Relaxed structures from a DFT study of Ge on La's site in La2O3 (Ia-3)

They can include metastable forms and reference structures, such as a clean host or a free molecule. Learned potentials proposed many of the starting structures, and made any amorphous part.

A periodic cell (GeLa31O48, atomic moments summing to 0.8 μB), relaxed in r2SCAN:
80
Lattice="0 0 -11.3787 0 11.3787 0 11.3787 0 0" pbc="T T T"
La 5.703 5.675 -11.375
La 11.375 5.682 -11.364
Ge 0.166 10.824 -11.223
O 10.071 9.985 -10.499
O 4.109 1.468 -10.199
O 7.274 4.226 -10.234
O 1.612 7.192 -10.177
O 1.164 4.136 -9.893
O 6.859 7.298 -9.926
O 4.446 9.757 -9.92
O 1.373 10.316 -9.913
O 7.125 1.094 -9.823
O 10.029 1.763 -9.774
O 4.26 4.543 -9.766
O 9.908 6.928 -9.751
La 5.719 2.836 -8.883
La 0.023 8.468 -8.819
La 8.905 0.064 -8.59
La 3.168 0.045 -8.538
La 2.542 5.675 -8.518
La 8.203 5.668 -8.539
La 11.356 2.855 -8.228
La 5.673 8.537 -8.209
O 1.45 1.142 -7.294
O 9.915 4.551 -7.252
O 7.152 10.228 -7.321
O 4.503 1.584 -7.182
O 4.225 6.863 -7.249
O 10.206 9.791 -7.242
O 6.856 4.095 -7.146
O 1.166 7.286 -7.135
O 7.263 7.145 -6.867
O 4.068 9.932 -6.862
O 9.759 1.431 -6.83
O 1.6 4.243 -6.837
La 5.689 0.006 -5.714
La 11.366 0 -5.693
La 2.824 2.515 -5.696
La 8.54 3.167 -5.664
La 0.006 5.668 -5.661
La 5.688 5.681 -5.684
La 2.84 8.22 -5.656
La 8.514 8.875 -5.729
O 7.235 1.464 -4.548
O 4.087 4.222 -4.534
O 9.793 7.17 -4.525
O 1.54 9.898 -4.469
O 1.131 1.571 -4.281
O 6.814 9.769 -4.274
O 10.228 4.12 -4.217
O 4.516 7.266 -4.219
O 9.887 10.195 -4.157
O 4.201 1.139 -4.13
O 7.143 4.52 -4.09
O 1.444 6.878 -4.076
La 5.654 2.829 -3.173
La 11.306 8.539 -3.188
La 8.196 0.013 -2.857
La 2.506 0.057 -2.844
La 3.158 5.673 -2.837
La 8.87 5.668 -2.843
La 0.018 2.809 -2.481
La 5.692 8.531 -2.54
O 9.747 1.357 -1.826
O 7.171 6.87 -1.577
O 4.165 10.16 -1.598
O 6.751 1.542 -1.475
O 4.538 4.131 -1.46
O 1.459 4.618 -1.531
O 10.202 7.27 -1.466
O 1.813 1.618 -1.359
O 4.105 7.154 -1.159
O 0.912 9.87 -1.238
O 9.806 4.273 -1.125
O 7.251 9.903 -1.146
La 5.659 0.008 -0.018
La 8.573 2.481 -0.043
La 2.838 3.181 -0.006
La 8.529 8.202 -0.049
La 2.896 8.819 -0.012
